Relaxed structures: HgZnSe2

In HgZnSe2, every Hg atom was replaced by Be, Mg, Cd or Pb. Each began in the structure of HgZnSe2, and the atoms and the lattice relaxed within its symmetry.

CdZnSe2 (P3m1), held on the lattice of HgZnSe2, relaxed in PBEsol (VASP):
{"group": "P3m1", "cell": {"a": 4.145, "c": 6.877}, "sites": [["Cd", "1c", "2/3", "1/3", 0.506], ["Se", "1b", "1/3", "2/3", 0.3552], ["Se", "1c", "2/3", "1/3", 0.8901], ["Zn", "1b", "1/3", "2/3", 0.9987]]}
